Relaxed structures from a DFT study of Sn on Si's site in Si3N4 (P63/m); neutral

They can include metastable forms, forms that only their symmetry keeps from distorting, and reference structures, such as a clean host or a free molecule. Many lattices were held, and may come from another functional.

A supercell with the defect (48 N, 35 Si and 1 Sn atoms), relaxed in r2SCAN:
84
Lattice="3.8027 -6.5864 5.8111 -7.6053 0 5.8111 -3.8027 -6.5864 -5.8111" pbc="T T T"
N -2.791 -8.756 -2.174
N -2.413 -4.588 -2.184
N -6.264 -6.427 -2.136
Si -4.024 -3.941 -2.1
N -1.139 -11.075 -0.946
Si -3.591 -9.278 -0.726
N -5.169 -8.56 -0.712
N -8.992 -6.81 -0.74
N -1.464 -6.754 -0.737
Si -6.215 -5.45 -0.706
Si -1.59 -5.032 -0.726
N -4.803 -4.45 -0.66
N -1.383 -1.954 -0.738
Sn -0.296 -10.479 0.73
N -7.603 -8.783 0.723
N -2.743 -8.802 0.73
N 0.026 -8.537 0.735
Si -6.013 -8.111 0.735
Si -8.979 -7.735 0.728
Si -1.417 -7.652 0.732
N -6.2 -6.392 0.746
N -2.407 -4.58 0.737
N -3.803 -2.195 0.726
Si -2.212 -1.515 0.725
Si -4.001 -3.912 0.758
Si -2.508 -12.068 2.229
Si -5.427 -11.665 2.169
N -3.846 -10.988 2.167
Si -3.595 -9.278 2.185
N -5.175 -8.559 2.184
N -8.988 -6.808 2.198
N -1.475 -6.755 2.2
Si -6.206 -5.44 2.191
Si 1.377 -5.412 2.167
Si -9.146 -5.085 2.199
Si -1.591 -5.035 2.194
N -7.569 -4.391 2.209
N -4.807 -4.426 2.19
N 0.002 -4.371 2.185
Si -7.388 -2.676 2.182
Si 0.211 -2.656 2.179
N -1.375 -1.957 2.182
N -1.136 -11.084 2.402
N -6.235 -11.213 3.63
Si -7.823 -10.512 3.561
N -2.793 -8.762 3.631
N -0.025 -8.811 3.628
Si -6.012 -8.11 3.643
Si 1.568 -8.13 3.61
Si -8.989 -7.746 3.647
Si -1.394 -7.743 3.627
N -6.196 -6.386 3.642
N 1.319 -6.42 3.58
N -2.43 -4.595 3.641
Si -4.013 -3.91 3.626
N -6.586 -2.165 3.63
N -3.803 -2.209 3.617
Si -2.216 -1.542 3.646
Si -5.175 -1.164 3.625
N -7.606 -8.796 3.655
Si 1.296 -5.481 5.033
Si -5.348 -11.677 5.062
N -3.77 -10.98 5.056
Si -3.587 -9.266 5.084
N -5.166 -8.551 5.09
N -1.418 -6.798 5.083
Si -6.221 -5.403 5.071
Si -1.62 -5.075 5.087
N -7.603 -4.369 5.087
N -4.829 -4.386 5.059
N -0.04 -4.4 5.089
Si -7.398 -2.652 5.082
N -6.082 -11.269 6.536
N -2.781 -8.771 6.537
Si -5.967 -8.023 6.533
Si -1.384 -7.749 6.533
N 1.394 -6.373 6.536
N -6.138 -6.317 6.521
N -2.457 -4.634 6.53
Si -4.023 -3.907 6.505
N -6.593 -2.151 6.537
N -4.828 -4.399 7.94
N -5.167 -8.549 7.981
N -1.41 -6.799 7.983

A supercell with the defect (120 N, 89 Si and 1 Sn atoms), relaxed in r2SCAN:
210
Lattice="0 -13.1728 0 -11.408 -6.5864 0 0 0 -14.5277" pbc="T T T"
N -9.882 -17.854 -13.801
N -6.584 -15.356 -13.801
N -3.802 -15.359 -13.801
N -11.376 -15.112 -13.801
Si -9.763 -14.597 -13.801
Si -5.189 -14.33 -13.801
N -2.408 -12.952 -13.801
N -9.926 -12.886 -13.801
N -6.267 -11.221 -13.801
Si -7.83 -10.483 -13.801
Sn -0.291 -10.469 -13.801
N -7.598 -8.774 -13.801
N -2.739 -8.801 -13.801
N -10.392 -8.736 -13.801
Si -6.008 -8.101 -13.801
Si -8.975 -7.732 -13.801
Si -1.416 -7.648 -13.801
N -6.185 -6.378 -13.801
N -2.413 -4.582 -13.801
Si -4.004 -3.903 -13.801
Si -2.212 -1.508 -13.801
N -8.967 -15.126 -12.352
N -3.85 -10.984 -12.352
N -5.168 -8.551 -12.353
N -4.8 -4.42 -12.351
Si -9.146 -18.26 -12.325
Si -7.389 -15.848 -12.344
N -5.222 -13.383 -12.348
Si -2.507 -12.061 -12.298
Si -10.019 -11.981 -12.338
Si -5.433 -11.662 -12.349
N -8.629 -10.957 -12.335
Si -3.592 -9.276 -12.344
Si -11.197 -9.238 -12.346
N -8.983 -6.808 -12.33
N -1.469 -6.753 -12.327
Si -6.2 -5.434 -12.345
Si -1.595 -5.03 -12.337
N -7.57 -4.39 -12.318
N 0 -4.368 -12.343
N -1.378 -1.952 -12.343
N -1.135 -11.072 -12.128
N -10.023 -17.79 -10.888
N -6.588 -15.347 -10.89
Si -9.822 -14.693 -10.903
Si -5.187 -14.33 -10.891
N -10.006 -12.963 -10.903
N -2.475 -13.009 -10.855
N -6.245 -11.214 -10.888
Si -7.816 -10.49 -10.883
N -10.388 -8.755 -10.889
N -7.592 -8.781 -10.879
N -2.792 -8.764 -10.893
N -0.01 -8.796 -10.902
Si -6.002 -8.106 -10.894
Si -8.976 -7.749 -10.883
Si -1.393 -7.741 -10.897
N -6.18 -6.384 -10.894
N -2.422 -4.59 -10.88
Si -4.016 -3.919 -10.889
N -3.817 -2.209 -10.895
Si -2.228 -1.542 -10.882
Si -0.216 -10.521 -10.816
Si -9.19 -18.245 -9.434
Si -7.398 -15.85 -9.443
N -8.985 -15.145 -9.448
N -5.222 -13.383 -9.438
Si -10.028 -12.022 -9.442
Si -2.435 -12.034 -9.423
Si -5.398 -11.66 -9.44
N -11.406 -10.981 -9.44
N -8.629 -10.998 -9.438
N -3.806 -10.982 -9.44
N -1.019 -11.028 -9.385
Si -11.198 -9.264 -9.44
Si -3.593 -9.266 -9.439
N -5.176 -8.563 -9.44
N -9.008 -6.796 -9.434
N -1.411 -6.796 -9.441
Si -6.222 -5.437 -9.44
Si -1.59 -5.068 -9.438
N -7.601 -4.395 -9.436
N -4.82 -4.421 -9.439
N -1.377 -1.979 -9.437
N -10.024 -17.791 -7.983
N -6.591 -15.353 -7.99
Si -9.816 -14.698 -7.991
Si -5.188 -14.334 -7.989
N -9.999 -12.974 -7.991
N -2.408 -12.983 -7.978
N -6.232 -11.208 -7.988
Si -7.817 -10.505 -7.987
Si -0.203 -10.51 -7.966
N -10.39 -8.765 -7.988
N -7.606 -8.789 -7.986
N -2.784 -8.767 -7.989
N 0 -8.791 -7.988
Si -6.014 -8.113 -7.989
Si -8.985 -7.748 -7.986
Si -1.381 -7.749 -7.99
N -6.195 -6.389 -7.989
N -2.428 -4.623 -7.987
Si -4.013 -3.921 -7.988
N -3.808 -2.204 -7.99
Si -2.216 -1.531 -7.986
Si -9.186 -18.247 -6.537
Si -7.396 -15.853 -6.538
N -8.981 -15.148 -6.537
N -5.217 -13.385 -6.537
Si -10.027 -12.025 -6.537
Si -2.426 -12.028 -6.537
Si -5.395 -11.66 -6.537
N -8.626 -11.006 -6.537
N -3.803 -10.983 -6.538
N -1.02 -11.012 -6.537
Si -11.199 -9.268 -6.537
Si -3.593 -9.266 -6.537
N -5.177 -8.563 -6.537
N -9.011 -6.798 -6.537
N -1.407 -6.799 -6.537
Si -6.22 -5.44 -6.538
Si -1.591 -5.075 -6.537
N -7.598 -4.397 -6.538
N -4.819 -4.421 -6.537
N 0.001 -4.398 -6.538
N -1.377 -1.983 -6.537
N -10.024 -17.791 -5.092
N -6.591 -15.353 -5.085
Si -9.816 -14.698 -5.084
Si -5.188 -14.334 -5.086
N -9.999 -12.974 -5.084
N -2.408 -12.983 -5.097
N -6.232 -11.208 -5.086
Si -7.817 -10.505 -5.088
Si -0.203 -10.51 -5.109
N -10.39 -8.765 -5.087
N -7.606 -8.789 -5.088
N -2.784 -8.767 -5.086
N 0 -8.791 -5.086
Si -6.014 -8.113 -5.086
Si -8.985 -7.748 -5.088
Si -1.381 -7.749 -5.085
N -6.195 -6.389 -5.086
N -2.428 -4.623 -5.088
Si -4.013 -3.921 -5.086
N -3.808 -2.204 -5.085
Si -2.216 -1.531 -5.089
Si -2.435 -12.034 -3.652
N -1.019 -11.028 -3.69
Si -9.19 -18.245 -3.641
Si -7.398 -15.85 -3.632
N -8.985 -15.145 -3.626
N -5.222 -13.383 -3.637
Si -10.028 -12.022 -3.633
Si -5.398 -11.66 -3.634
N -11.406 -10.981 -3.636
N -8.629 -10.998 -3.637
N -3.806 -10.982 -3.635
Si -11.198 -9.264 -3.635
Si -3.593 -9.266 -3.636
N -5.176 -8.563 -3.635
N -9.008 -6.796 -3.64
N -1.411 -6.796 -3.634
Si -6.222 -5.437 -3.635
Si -1.59 -5.068 -3.637
N -7.601 -4.395 -3.64
N -4.82 -4.421 -3.636
N -1.377 -1.979 -3.638
Si -0.216 -10.521 -2.259
N -10.023 -17.79 -2.187
N -6.588 -15.347 -2.185
Si -9.822 -14.693 -2.172
Si -5.187 -14.33 -2.184
N -10.006 -12.963 -2.172
N -2.475 -13.009 -2.22
N -6.245 -11.214 -2.186
Si -7.816 -10.49 -2.192
N -10.388 -8.755 -2.186
N -7.592 -8.781 -2.196
N -2.792 -8.764 -2.182
N -0.01 -8.796 -2.173
Si -6.002 -8.106 -2.181
Si -8.976 -7.749 -2.192
Si -1.393 -7.741 -2.178
N -6.18 -6.384 -2.181
N -2.422 -4.59 -2.194
Si -4.016 -3.919 -2.186
N -3.817 -2.209 -2.18
Si -2.228 -1.542 -2.193
N -1.135 -11.071 -0.947
Si -2.507 -12.06 -0.777
N -7.57 -4.39 -0.758
Si -9.146 -18.26 -0.749
Si -7.389 -15.848 -0.731
N -8.967 -15.126 -0.723
N -5.222 -13.383 -0.727
Si -10.019 -11.981 -0.736
Si -5.433 -11.662 -0.726
N -8.629 -10.957 -0.74
N -3.85 -10.984 -0.723
Si -3.592 -9.276 -0.731
Si -11.197 -9.238 -0.729
N -5.168 -8.551 -0.722
N -8.983 -6.808 -0.745
N -1.469 -6.753 -0.747
Si -6.2 -5.434 -0.73
Si -1.595 -5.03 -0.738
N -4.8 -4.42 -0.724
N 0 -4.368 -0.732
N -1.378 -1.952 -0.732

A supercell with the defect (48 N, 35 Si and 1 Sn atoms), relaxed in HSE06:
84
Lattice="3.7991 -6.5802 5.8041 -7.5982 0 5.8041 -3.7991 -6.5802 -5.8041" pbc="T T T"
N -2.787 -8.751 -2.172
N -2.413 -4.588 -2.183
N -6.257 -6.426 -2.135
Si -4.022 -3.941 -2.1
N -1.138 -11.066 -0.941
Si -3.585 -9.274 -0.726
N -5.163 -8.557 -0.713
N -8.982 -6.806 -0.74
N -1.46 -6.751 -0.737
Si -6.21 -5.451 -0.706
Si -1.589 -5.03 -0.726
N -4.799 -4.45 -0.661
N -1.38 -1.958 -0.737
Sn -0.294 -10.475 0.728
N -7.595 -8.779 0.721
N -2.74 -8.795 0.728
N 0.026 -8.539 0.733
Si -6.007 -8.11 0.733
Si -8.969 -7.731 0.726
Si -1.413 -7.649 0.73
N -6.194 -6.391 0.744
N -2.406 -4.58 0.735
N -3.799 -2.197 0.725
Si -2.209 -1.519 0.723
Si -3.999 -3.912 0.756
Si -2.506 -12.062 2.225
Si -5.422 -11.656 2.166
N -3.842 -10.981 2.164
Si -3.589 -9.274 2.182
N -5.169 -8.556 2.181
N -8.979 -6.805 2.194
N -1.471 -6.752 2.196
Si -6.202 -5.441 2.187
Si 1.375 -5.413 2.164
Si -9.137 -5.083 2.195
Si -1.589 -5.033 2.19
N -7.562 -4.391 2.206
N -4.804 -4.426 2.186
N 0.002 -4.371 2.182
Si -7.379 -2.677 2.178
Si 0.213 -2.658 2.176
N -1.373 -1.961 2.178
N -1.136 -11.075 2.393
N -6.23 -11.206 3.625
Si -7.818 -10.506 3.557
N -2.788 -8.756 3.626
N -0.024 -8.806 3.622
Si -6.006 -8.109 3.637
Si 1.568 -8.129 3.605
Si -8.978 -7.741 3.642
Si -1.39 -7.738 3.622
N -6.19 -6.386 3.637
N 1.32 -6.42 3.576
N -2.428 -4.594 3.636
Si -4.01 -3.91 3.621
N -6.578 -2.166 3.625
N -3.798 -2.211 3.611
Si -2.212 -1.547 3.641
Si -5.167 -1.165 3.619
N -7.598 -8.792 3.65
N -3.766 -10.973 5.049
Si 1.294 -5.481 5.027
Si -5.342 -11.669 5.055
Si -3.581 -9.261 5.077
N -5.16 -8.548 5.083
N -1.414 -6.794 5.076
Si -6.216 -5.404 5.064
Si -1.618 -5.072 5.08
N -7.596 -4.37 5.08
N -4.825 -4.387 5.052
N -0.039 -4.4 5.082
Si -7.388 -2.654 5.075
N -6.079 -11.263 6.527
N -2.777 -8.765 6.529
Si -5.961 -8.022 6.525
Si -1.381 -7.744 6.525
N 1.393 -6.373 6.527
N -6.133 -6.317 6.513
N -2.455 -4.633 6.522
Si -4.021 -3.907 6.497
N -6.585 -2.153 6.528
N -4.824 -4.4 7.93
N -5.161 -8.547 7.97
N -1.407 -6.794 7.972

A supercell with the defect (48 N, 35 Si and 1 Sn atoms), relaxed in PBEsol:
84
Lattice="3.8129 -6.6042 5.8211 -7.6259 0 5.8211 -3.8129 -6.6042 -5.8211" pbc="T T T"
N -2.786 -8.78 -2.178
N -2.425 -4.593 -2.189
N -6.286 -6.46 -2.14
Si -4.046 -3.955 -2.105
N -1.152 -11.113 -0.946
Si -3.587 -9.31 -0.728
N -5.174 -8.595 -0.714
N -9.013 -6.82 -0.741
N -1.463 -6.765 -0.739
Si -6.24 -5.479 -0.709
Si -1.598 -5.037 -0.728
N -4.826 -4.471 -0.662
N -1.378 -1.972 -0.74
Sn -0.313 -10.51 0.73
N -7.623 -8.81 0.723
N -2.738 -8.829 0.731
N 0.028 -8.57 0.737
Si -6.025 -8.149 0.736
Si -8.995 -7.749 0.729
Si -1.413 -7.669 0.732
N -6.222 -6.424 0.747
N -2.419 -4.587 0.737
N -3.812 -2.206 0.726
Si -2.213 -1.536 0.725
Si -4.024 -3.925 0.758
Si -2.526 -12.117 2.23
Si -5.446 -11.688 2.172
N -3.857 -11.021 2.168
Si -3.591 -9.31 2.188
N -5.181 -8.594 2.188
N -9.009 -6.818 2.201
N -1.476 -6.767 2.203
Si -6.232 -5.47 2.193
Si 1.373 -5.441 2.171
Si -9.176 -5.089 2.202
Si -1.598 -5.04 2.197
N -7.59 -4.407 2.213
N -4.831 -4.446 2.192
N 0.003 -4.387 2.19
Si -7.394 -2.689 2.185
Si 0.226 -2.669 2.182
N -1.37 -1.976 2.185
N -1.149 -11.124 2.403
N -6.258 -11.237 3.635
Si -7.855 -10.541 3.567
N -2.787 -8.787 3.636
N -0.024 -8.84 3.632
Si 1.578 -8.171 3.615
Si -6.023 -8.149 3.648
Si -1.387 -7.758 3.631
N 1.317 -6.455 3.585
N -6.218 -6.419 3.648
N -2.443 -4.601 3.647
Si -4.036 -3.923 3.631
N -6.591 -2.172 3.636
N -3.812 -2.219 3.621
Si -5.178 -1.16 3.631
N -7.626 -8.823 3.663
Si -9.004 -7.76 3.653
Si -2.215 -1.564 3.652
Si 1.289 -5.512 5.043
Si -5.367 -11.699 5.07
N -3.78 -11.013 5.062
Si -3.583 -9.297 5.091
N -5.17 -8.587 5.098
N -1.414 -6.81 5.091
Si -6.246 -5.432 5.078
Si -1.629 -5.081 5.095
N -7.623 -4.385 5.096
N -4.854 -4.404 5.067
N -0.04 -4.416 5.099
Si -7.404 -2.665 5.09
N -6.109 -11.287 6.547
N -2.776 -8.796 6.548
Si -5.976 -8.063 6.544
Si -1.378 -7.764 6.544
N 1.394 -6.407 6.546
N -6.157 -6.349 6.532
N -2.472 -4.642 6.541
Si -4.047 -3.918 6.515
N -6.598 -2.158 6.547
N -5.171 -8.585 7.994
N -1.407 -6.809 7.996
N -4.852 -4.417 7.953
